CuRh2Pt (I4/mmm)

This crystal was built from IrRh2Pt (I4/mmm) by replacing Ir by Cu.

Method
Structure relaxed by r2SCAN in our DFT code. Relaxed separately: PBEsol (our DFT code).

Computing times, on virtual CPUs of a shared AMD EPYC server
Method | k-points | One run
r2SCAN (our DFT code) | 13×13×13 | 59 s on 1 CPU
PBEsol (our DFT code) | 13×13×13 | 39 s on 1 CPU
OFR2 (VASP) | 13×13×13 | not given
r2SCAN+SOC (our DFT code) | 13×13×13 | 1.8 min on 1 CPU
HSE06 (our DFT code) | 11×11×11 | 32 s on 8 CPUs
One run is the wall time to compute the 4-atom cell from scratch, at fixed geometry with those k-points, plus any analysis of its bands, orbitals and charges, which differs between methods.

The plasma energy is the unscreened one, from the bands' slopes on the Fermi surface, which was sampled on a fine grid of its own, and not on the k-mesh. It is not the plasmon's energy, which is shifted by transitions between bands. Among metals that have been measured, Drude fits to optical data mostly come within 10% of such values for simple and noble metals. They are up to about 40% lower for transition metals and their compounds, and lower still for strongly correlated ones. The mean over directions is a root mean square, and can be far from the value in any one direction: here the values in the basal plane and along c differ by a factor of up to 1.6. Spin-orbit coupling can matter with Pt: in tests on metals with 5d elements, it lowered the plasma energy by 5% typically and 17% at most. The resistivity is only the part that phonons cause in a perfect, ordered crystal, by the Boltzmann equation with harmonic phonons and no thermal expansion. In tests, half of 74 compounds measured 1.1 to 2 times r2SCAN's value, or 1.2 to 2.1 times PBEsol's, in part from their defects. A quarter measured more, carbides often several times as much, and a few about a third less than was computed. Spin-orbit coupling is left out, and can matter with Pt: in tests with Ta, W, Re, Ir and Pt, leaving it out put the resistivity 4 to 36% low. The mean over directions is the inverse of the mean conductivity, and is near a polycrystal's value.

Structure
The crystal is tetragonal (I4/mmm). Its primitive cell in extended XYZ format, in Å:
4
Lattice="-1.8985 1.8985 3.7776 1.8985 -1.8985 3.7776 1.8985 1.8985 -3.7776" pbc="T T T"
Rh 0 1.899 1.889
Rh 1.899 0 1.889
Cu 0 0 0
Pt 0 0 3.778

Stability
At 0 K, r2SCAN finds no imaginary vibration in a supercell of 500 atoms.

Properties
Property | r2SCAN | PBEsol
Formation energy (eV/atom) | −0.025 | −0.006
Volume per atom (Å³) | 13.62 | 13.40
Resistivity from phonons at 300 K (mean over directions), in μΩ cm | 12.8 | 11.9
Drude plasma energy (mean over directions), in eV | 4.59 | 4.50

It has no band gap in r2SCAN, and the states at the Fermi level are mainly Rh d. It has none in HSE06 either.